Sr2MoReO6 (Fm-3m)

This crystal was modelled from Sr2CrReO6 (Fm-3m) by replacing Cr by Mo.

PBEsol: plane-wave DFT (GPAW), gave the structure
MACE-MPA-0: machine-learned potential, relaxed for itself

Computing times, on virtual CPUs of a shared server
Method | k-points | One run
PBEsol (GPAW) | 7×7×7 | 2.4 min on 2 CPUs
SCAN (VASP) | 7×7×7 | not given
MACE-MPA-0 | n/a | under 1 s on 1 CPU
One run is the wall time to compute the 10-atom cell from scratch, at fixed geometry with those k-points, plus any analysis of its bands, orbitals and charges, which differs between methods.

A machine-learned potential finds that this structure, once disturbed, distorts and gains at least 23 meV per atom. The density of states is a broadened average over interpolated bands, and can be 20% or more from the value at the Fermi level itself.

Property | PBEsol | MACE-MPA-0
Formation energy (eV/atom) | −2.314 | n/a
Volume per atom (Å³) | 12.25 | 13.36
Bulk modulus (GPa) | n/a | 160
Density of states at E_F (states/eV per atom) | 0.34 | n/a

It has no band gap in PBEsol, and the states at the Fermi level are mainly Re d and Mo d.

At 0 K, MACE-MPA-0 finds it unstable, with imaginary vibration at the zone centre (down to 151i cm⁻¹).

{"space_group": "Fm-3m (No. 225)", "abc_angstrom": [7.884, 7.884, 7.884], "angles": [90, 90, 90], "sites": [["O", "24e", 0, 0, 0.2496], ["Mo", "4b", 0, 0, 0.5], ["Sr", "8c", 0.25, 0.25, 0.25], ["Re", "4a", 0, 0, 0]]}